NiTi2O5 (Cmcm)

The starting structure is that of FeTi2O5 (Cmcm), with Fe replaced by Ni.

VASP relaxed the atoms and the lattice in PBE+U, with PBE PAW potentials (O, Ti_pv, Ni_pv), a 520 eV cutoff, Gaussian smearing of 0.05 eV, U = 6.2 eV on Ni d and 7×7×2 k-points along the computed cell's own vectors. r2SCAN was run once at that geometry, with no U, from the same starting spins. The spins are collinear and spin–orbit coupling is left out, so no moment has an orbital part. An atom's moment is the part within a sphere round it, so the atoms' moments needn't add up to the cell's. In a test, such moments on V to Ni lay typically 0.2 to 0.4 μB from measured ordered moments. In a test, a search of spin orders like the one below ended with antiparallel spins for three in four known antiferromagnets, and with parallel ones for seven in eight ferromagnets.

Computing times, on virtual CPUs of a shared Intel Xeon server
Method | k-points | Work | Runs | Total CPU time
PBE+U (VASP) | 7×7×2 | 1 cell of 16 atoms, relaxed | 4 | 65 min
r2SCAN (VASP) | 7×7×2 | 1 cell of 16 atoms, fixed geometry | 1 | 56 min
A total includes any relaxation, mostly from another method's geometry, and further runs for band edges, spin states, other properties or references, whose cells and meshes can differ.

The PBE+U formation energy is against the pure elements, each relaxed by the same method but with no U on Ni. It includes the fitted corrections of Wang et al. (2021) that the Materials Project uses: −0.687 eV for each O and −2.541 eV for each Ni. In a test on known compounds, such values lay typically 0.05 eV per atom from measured enthalpies, and over 0.18 in one case of ten. It doesn't show whether the crystal is stable against other compounds.

The crystal is orthorhombic (Cmcm). Its 16-atom cell in fractional coordinates:
a, b, c = 5.207, 5.207, 10.075 Å; α, β, γ = 90°, 90°, 137.18°
O 0.3154 0.6846 0.9374
O 0.6846 0.3154 0.0626
O 0.6846 0.3154 0.4374
O 0.3154 0.6846 0.5626
O 0.0464 0.9536 0.8871
O 0.9536 0.0464 0.1129
O 0.7778 0.2222 0.75
O 0.2222 0.7778 0.25
O 0.9536 0.0464 0.3871
O 0.0464 0.9536 0.6129
Ti 0.1347 0.8653 0.432
Ti 0.8653 0.1347 0.568
Ti 0.8653 0.1347 0.932
Ti 0.1347 0.8653 0.068
Ni 0.8056 0.1944 0.25
Ni 0.1944 0.8056 0.75

Spin moments in μB, in the same order of atoms:
PBE+U: −0.02 0.02 0.02 −0.02 −0.02 0.02 −0.05 0.05 0.02 −0.02 0.02 −0.02 −0.02 0.02 1.79 −1.79
r2SCAN: −0.04 0.04 0.04 −0.04 −0.03 0.03 −0.08 0.08 0.03 −0.03 0.03 −0.03 −0.03 0.03 1.67 −1.67

Property | Method and value
Net spin moment of the 16-atom cell | PBE+U gives 0.00 μB, r2SCAN gives 0.00 μB
Formation energy | PBE+U gives −2.926 eV/atom
Volume | PBE+U gives 11.61 Å³ per atom

In PBE+U the state given has antiparallel spins that cancel, and a gap at the computed k-points. Its spins started with sizes of 3 μB on Ni. The crystal was first relaxed from a start with parallel spins, and one other pattern of signs was then tried at that geometry. That lay 2 meV per atom of Ni below the first state, so it was relaxed in its turn and is the one given. The first had parallel spins, with a net moment of 4.00 μB for this cell. So small a difference leaves the true order open. The relaxation kept the symmetry of the atoms and their starting spins. Any distortions of under 0.02 Å were then averaged out.